Relaxed structures: BePbZn6S8

One point defect at a time was put into BePbZn6S8: S vacancy (site 2 of 8); Be-on-Zn antisite (site 3 of 6). The perfect cell has 32 atoms. Its lattice was held, and the atoms relaxed.

BePbZn6S8 (Cm), relaxed in HSE06:
{"group": "Cm", "cell": {"a": 25.558, "b": 3.811, "c": 6.811, "beta": 94.94}, "sites": [["Be", "2a", 0.1292, 0.5, 0.8876], ["Pb", "2a", 0.1204, 0, 0.3893], ["S", "2a", 0.0113, 0, 0.3249], ["S", "2a", 0.0406, 0.5, 0.8356], ["S", "2a", 0.1583, 0, 0.7858], ["S", "2a", 0.1645, 0.5, 0.1751], ["S", "2a", 0.2769, 0.5, 0.5939], ["S", "2a", 0.2882, 0, 0.0942], ["S", "2a", 0.4011, 0, 0.4711], ["S", "2a", 0.4082, 0.5, 0.9523], ["Zn", "2a", 0.0015, 0, 0.9769], ["Zn", "2a", 0.2496, 0, 0.7658], ["Zn", "2a", 0.2565, 0.5, 0.2456], ["Zn", "2a", 0.3697, 0.5, 0.6241], ["Zn", "2a", 0.3807, 0, 0.123], ["Zn", "2a", 0.4935, 0, 0.5047]]}

BePbZn6S8 (Cm), relaxed in PBEsol:
{"group": "Cm", "cell": {"a": 25.304, "b": 3.766, "c": 6.711, "beta": 94.88}, "sites": [["Be", "2a", 0.3708, 0, 0.1132], ["Pb", "2a", 0.3808, 0.5, 0.6095], ["S", "2a", 0.0918, 0, 0.0486], ["S", "2a", 0.099, 0.5, 0.5283], ["S", "2a", 0.2112, 0.5, 0.906], ["S", "2a", 0.2231, 0, 0.406], ["S", "2a", 0.3346, 0, 0.8234], ["S", "2a", 0.341, 0.5, 0.2138], ["S", "2a", 0.4595, 0, 0.1651], ["S", "2a", 0.4905, 0.5, 0.6762], ["Zn", "2a", 0.0066, 0.5, 0.4936], ["Zn", "2a", 0.1188, 0.5, 0.8765], ["Zn", "2a", 0.1306, 0, 0.3762], ["Zn", "2a", 0.243, 0, 0.7542], ["Zn", "2a", 0.2498, 0.5, 0.2345], ["Zn", "2a", 0.4988, 0.5, 0.0248]]}

BePbZn6S8 (Cm), relaxed in r2SCAN+rVV10:
{"group": "Cm", "cell": {"a": 25.345, "b": 3.763, "c": 6.719, "beta": 92.56}, "sites": [["Be", "2a", 0.3681, 0, 0.0925], ["Pb", "2a", 0.3841, 0.5, 0.5733], ["S", "2a", 0.0923, 0, 0.0599], ["S", "2a", 0.0986, 0.5, 0.539], ["S", "2a", 0.212, 0.5, 0.8969], ["S", "2a", 0.2224, 0, 0.4007], ["S", "2a", 0.3376, 0.5, 0.1873], ["S", "2a", 0.3384, 0, 0.795], ["S", "2a", 0.4586, 0, 0.1926], ["S", "2a", 0.4889, 0.5, 0.7064], ["Zn", "2a", 0.0069, 0.5, 0.5211], ["Zn", "2a", 0.1195, 0.5, 0.8834], ["Zn", "2a", 0.1304, 0, 0.3825], ["Zn", "2a", 0.2458, 0, 0.7441], ["Zn", "2a", 0.2476, 0.5, 0.223], ["Zn", "2a", 0.4991, 0.5, 0.0523]]}

A neutral S vacancy (site 2 of 8) in BePbZn6S8 (Cm), 32-atom cell, relaxed in HSE06:
31
Lattice="0 7.622 0 0.588 -3.811 -6.7855 -12.7789 -1.9055 -0.0038" pbc="T T T"
Zn 0.525 0.035 -6.708
Zn 0.561 3.797 -6.728
S -7.535 0.124 -6.052
S -4.928 -2.015 -6.048
Zn -2.617 -1.958 -5.831
S -8.04 -4.067 -5.706
Zn -2.921 1.902 -5.705
Zn -5.393 0.723 -5.286
Zn -5.516 3.485 -5.195
Pb -9.208 -1.803 -4.781
S -11.997 -1.889 -4.355
S -11.986 1.976 -4.372
Pb -9.241 1.545 -4.336
S -2.219 -1.91 -3.443
S -2.232 1.918 -3.395
Zn 0.124 1.948 -3.22
Zn 0.131 5.757 -3.148
S -5.456 0.093 -2.818
S -5.488 3.738 -2.735
Zn -3.112 -0.019 -2.379
Zn -3.118 3.835 -2.364
Zn -6.501 -1.875 -2.323
S -8.794 -1.871 -1.977
S -8.723 1.855 -1.62
Zn -6.331 1.863 -1.45
Be -9.318 3.858 -0.958
S -11.746 0.011 -0.946
Be -9.518 -0.049 -0.874
S -11.655 3.823 -0.908
S -2.414 -0.099 -0.115
S -2.453 3.85 -0.093

A neutral S vacancy (site 2 of 8) in BePbZn6S8 (Cm), 32-atom cell, relaxed in PBEsol:
31
Lattice="0 7.5324 0 0.5774 -3.7662 -6.6864 -12.6521 -1.8831 -0.0127" pbc="T T T"
Zn 0.497 0.048 -6.581
Zn 0.536 3.762 -6.608
S -7.391 0.112 -6.029
S -4.887 -1.991 -5.938
Zn -2.594 -1.927 -5.733
S -7.908 -4.084 -5.645
Zn -2.946 1.895 -5.601
Zn -5.307 0.727 -5.199
Zn -5.419 3.401 -5.129
Pb -9.113 -1.803 -4.833
S -11.877 -1.844 -4.269
Pb -9.162 1.452 -4.3
S -11.87 1.978 -4.291
S -2.202 -1.878 -3.38
S -2.216 1.909 -3.328
Zn 0.114 1.948 -3.147
Zn 0.118 5.715 -3.072
S -5.401 0.103 -2.786
S -5.434 3.685 -2.698
Zn -6.45 -1.855 -2.337
Zn -3.088 -0.007 -2.329
Zn -3.1 3.801 -2.31
S -8.727 -1.849 -2.029
S -8.639 1.82 -1.62
Zn -6.269 1.85 -1.422
Be -9.24 3.823 -0.99
Be -9.42 -0.076 -0.889
S -11.648 0.02 -0.916
S -11.547 3.787 -0.883
S -2.398 -0.099 -0.093
S -2.443 3.825 -0.067

A neutral S vacancy (site 2 of 8) in BePbZn6S8 (Cm), 32-atom cell, relaxed in r2SCAN:
31
Lattice="0 7.5809 0 0.5768 -3.7904 -6.7279 -12.7627 -1.8952 -0.0235" pbc="T T T"
Zn 0.534 3.779 -6.653
Zn 0.489 0.048 -6.628
S -4.923 -2.046 -6.007
S -7.461 0.115 -6.037
Zn -2.627 -1.953 -5.775
S -8.016 -4.068 -5.673
Zn -2.954 1.897 -5.644
Zn -5.381 0.792 -5.24
Zn -5.469 3.433 -5.166
Pb -9.225 -1.797 -4.822
S -12.007 -1.868 -4.308
Pb -9.261 1.496 -4.344
S -11.996 1.986 -4.33
S -2.231 -1.898 -3.405
S -2.241 1.915 -3.353
Zn 0.104 1.953 -3.172
Zn 0.105 5.741 -3.087
S -5.441 0.093 -2.822
S -5.481 3.713 -2.715
Zn -6.495 -1.865 -2.368
Zn -3.114 -0.016 -2.352
Zn -3.129 3.819 -2.332
S -8.78 -1.86 -2.028
S -8.698 1.838 -1.654
Zn -6.313 1.842 -1.45
Be -9.252 3.845 -0.99
Be -9.503 -0.059 -0.89
S -11.751 0.019 -0.937
S -11.658 3.807 -0.896
S -2.414 -0.105 -0.105
S -2.467 3.833 -0.076

A neutral S vacancy (site 2 of 8) in BePbZn6S8 (Cm), 32-atom cell, relaxed in r2SCAN+rVV10:
31
Lattice="0 7.5269 0 0.4421 -3.7634 -6.7042 -12.6694 -1.8817 -0.2691" pbc="T T T"
Zn 0.351 0.044 -6.623
Zn 0.392 3.755 -6.646
S -7.449 0.234 -6.34
S -5.025 -1.998 -6.002
S -8.074 -4.048 -5.863
Zn -2.721 -1.925 -5.771
Zn -3.079 1.891 -5.649
Zn -5.417 0.646 -5.263
Zn -5.456 3.342 -5.209
Pb -9.196 -1.734 -5.095
S -11.963 -1.867 -4.575
S -11.94 1.959 -4.591
Pb -9.225 1.462 -4.499
S -2.267 -1.885 -3.425
S -2.28 1.897 -3.379
Zn 0.054 1.926 -3.183
Zn 0.065 5.691 -3.099
S -5.472 0.086 -2.831
S -5.491 3.676 -2.774
Zn -6.54 -1.876 -2.428
Zn -3.147 -0.014 -2.366
S -8.829 -1.827 -2.292
Zn -3.156 3.787 -2.349
S -8.689 1.834 -1.802
Zn -6.33 1.869 -1.468
S -11.705 0.019 -1.204
S -11.593 3.782 -1.164
Be -9.268 3.849 -1.234
Be -9.483 -0.074 -1.106
S -2.407 -0.099 -0.13
S -2.456 3.821 -0.106

A neutral Be-on-Zn antisite (site 3 of 6) in BePbZn6S8 (Cm), 32-atom cell, relaxed in HSE06:
32
Lattice="0 7.622 0 0.588 -3.811 -6.7855 -12.7789 -1.9055 -0.0038" pbc="T T T"
S -4.945 -1.986 -6.123
S -4.939 1.986 -6.118
Zn -2.589 -1.907 -5.934
Zn -2.578 1.908 -5.917
S -7.732 -3.811 -5.744
S -8.203 -0.003 -5.537
Be -5.733 -3.811 -5.257
Zn -5.826 0 -5.123
S -12.061 -1.875 -4.507
S -12.049 1.876 -4.498
Pb -9.293 -2.101 -4.227
Pb -9.285 2.098 -4.223
S -2.219 -1.903 -3.577
S -2.211 1.904 -3.557
Zn 0.136 1.906 -3.25
Zn 0.122 5.717 -3.336
S -5.494 3.812 -2.937
S -5.47 -0.001 -2.763
Zn -3.149 3.812 -2.565
Zn -3.106 0 -2.526
Zn -6.261 1.932 -1.636
Zn -6.261 5.69 -1.631
S -8.641 -1.931 -1.538
S -8.639 1.931 -1.536
S -11.683 3.809 -1.075
S -11.628 0.003 -1.008
Be -9.292 0 -0.791
Be -9.482 3.809 -0.763
S -2.329 -0.001 -0.284
S -2.369 3.813 -0.303
Zn -12.74 -1.906 -0.08
Zn -12.767 1.907 -0.088

A neutral Be-on-Zn antisite (site 3 of 6) in BePbZn6S8 (Cm), 32-atom cell, relaxed in PBEsol:
32
Lattice="0 7.5324 0 0.5774 -3.7662 -6.6864 -12.6521 -1.8831 -0.0127" pbc="T T T"
S -4.883 -1.95 -6.042
S -4.875 1.95 -6.035
Zn -2.555 -1.879 -5.847
Zn -2.543 1.881 -5.828
S -7.631 -3.764 -5.68
S -8.11 -0.006 -5.455
Be -5.651 -3.766 -5.161
Zn -5.768 0 -5.053
S -11.981 -1.847 -4.452
S -11.973 1.849 -4.44
Pb -9.231 -2.102 -4.178
Pb -9.224 2.095 -4.181
S -2.202 -1.879 -3.522
S -2.196 1.88 -3.499
Zn 0.113 5.652 -3.28
Zn 0.125 1.882 -3.18
S -5.434 3.768 -2.892
S -5.419 -0.002 -2.725
Zn -3.09 -0.001 -2.489
Zn -3.121 3.768 -2.525
Zn -6.191 1.911 -1.615
Zn -6.19 5.622 -1.609
S -8.543 -1.913 -1.529
S -8.543 1.912 -1.532
S -11.575 3.766 -1.073
S -11.514 0.001 -0.997
Be -9.217 0 -0.802
Be -9.386 3.764 -0.767
S -2.308 -0.001 -0.282
S -2.335 3.769 -0.305
Zn -12.623 -1.888 -0.092
Zn -12.642 1.889 -0.102

A neutral Be-on-Zn antisite (site 3 of 6) in BePbZn6S8 (Cm), 32-atom cell, relaxed in r2SCAN:
32
Lattice="0 7.5809 0 0.5768 -3.7904 -6.7279 -12.7627 -1.8952 -0.0235" pbc="T T T"
S -4.929 -1.962 -6.088
S -4.923 1.963 -6.082
Zn -2.586 -1.893 -5.888
Zn -2.575 1.895 -5.87
S -7.708 -3.788 -5.701
S -8.175 -0.004 -5.496
Be -5.711 -3.79 -5.216
Zn -5.812 0 -5.09
S -12.093 -1.86 -4.482
S -12.085 1.861 -4.472
Pb -9.318 -2.097 -4.217
Pb -9.313 2.094 -4.218
S -2.232 -1.892 -3.546
S -2.228 1.893 -3.525
Zn 0.098 5.687 -3.302
Zn 0.106 1.894 -3.205
S -5.478 3.792 -2.912
S -5.465 -0.002 -2.748
Zn -3.118 -0.001 -2.507
Zn -3.15 3.792 -2.542
S -8.61 -1.923 -1.556
S -8.609 1.922 -1.558
Zn -6.24 1.925 -1.635
Zn -6.241 5.656 -1.63
S -11.677 3.79 -1.082
S -11.625 0.001 -1.011
Be -9.261 0.001 -0.804
Be -9.459 3.789 -0.773
S -2.331 -0.001 -0.287
S -2.36 3.793 -0.307
Zn -12.738 -1.898 -0.097
Zn 0.005 3.793 -0.083

A neutral Be-on-Zn antisite (site 3 of 6) in BePbZn6S8 (Cm), 32-atom cell, relaxed in r2SCAN+rVV10:
32
Lattice="0 7.5269 0 0.4421 -3.7634 -6.7042 -12.6694 -1.8817 -0.2691" pbc="T T T"
S -5.035 -1.961 -6.097
S -5.032 1.962 -6.095
Zn -2.689 -1.887 -5.966
Zn -2.682 1.887 -5.955
S -7.884 -3.762 -5.608
S -8.29 0 -5.5
Be -5.824 3.764 -5.196
Zn -5.925 0.001 -5.126
S -12.066 -1.862 -4.939
S -12.058 1.86 -4.931
Pb -9.413 -2.035 -4.141
Pb -9.408 2.037 -4.137
S -2.269 -1.88 -3.65
S -2.26 1.88 -3.641
Zn 0.049 -1.882 -3.471
Zn 0.066 1.88 -3.403
S -5.486 3.764 -2.958
S -5.469 -0.001 -2.81
Zn -3.138 0.002 -2.611
Zn -3.166 3.761 -2.638
Zn -6.176 1.907 -1.66
Zn -6.177 5.62 -1.657
S -8.499 -1.903 -1.511
S -11.555 0.003 -1.468
S -8.497 1.903 -1.509
S -11.57 3.76 -1.486
Be -9.139 0.001 -0.829
Be -9.368 3.762 -0.833
Zn -12.642 -1.875 -0.555
S -2.329 -0.002 -0.417
S -2.37 3.765 -0.428
Zn 0 3.756 -0.292
